Computed properties of Mo3VS6Te2 (P3m1)

The starting structure is that of MoS2 (P6_3/mmc), with 1/4 of the S replaced by Te and 1/4 of the Mo replaced by V in one ordered arrangement.

Method
Structure relaxed by PBE+D3(BJ) in the program GPAW. Also run on that structure: LAK (VASP).

Computing times, on virtual CPUs of a shared server
Method | k-points | One run
PBE+D3(BJ) (GPAW) | 11×11×1 | 3.8 min on 8 CPUs
LAK (VASP) | 11×11×1 | not given
One run is the wall time to compute the 12-atom cell from scratch, at fixed geometry with those k-points, plus any analysis of its bands, orbitals and charges, which differs between methods.

The density of states is a broadened average over interpolated bands, and can be 20% or more from the value at the Fermi level itself. The formation energy's elemental references include the S8 molecule. The spins were started parallel, and another order may lie lower.

Structure
data_Mo3VS6Te2
_symmetry_space_group_name_H-M 'P3m1'
_symmetry_Int_Tables_number 156
_cell_length_a 3.229
_cell_length_b 3.229
_cell_length_c 24.778
_cell_angle_alpha 90
_cell_angle_beta 90
_cell_angle_gamma 120
loop_
_atom_site_label
_atom_site_fract_x
_atom_site_fract_y
_atom_site_fract_z
S1 0.6667 0.3333 0.1906
S2 0.3333 0.6667 0.4478
S3 0.3333 0.6667 0.8041
S4 0.6667 0.3333 0.6872
S5 0.3333 0.6667 0.9283
S6 0.6667 0.3333 0.5629
V1 0.6667 0.3333 0.3924
Mo1 0.3333 0.6667 0.1297
Mo2 0.3333 0.6667 0.6252
Mo3 0.6667 0.3333 0.8663
Te1 0.3333 0.6667 0.3146
Te2 0.6667 0.3333 0.0511

Properties
Formation energy (eV/atom): PBE+D3(BJ) gives −0.799
Spin moment per atom (μB): PBE+D3(BJ) gives 0.07, LAK gives 0.08
Volume per atom (Å³): PBE+D3(BJ) gives 18.65
Density of states within 0.4 eV of E_F (states/eV per atom): PBE+D3(BJ) gives 0.25, LAK gives 0.15

It has no band gap in PBE+D3(BJ), and the states at the Fermi level are mainly V d.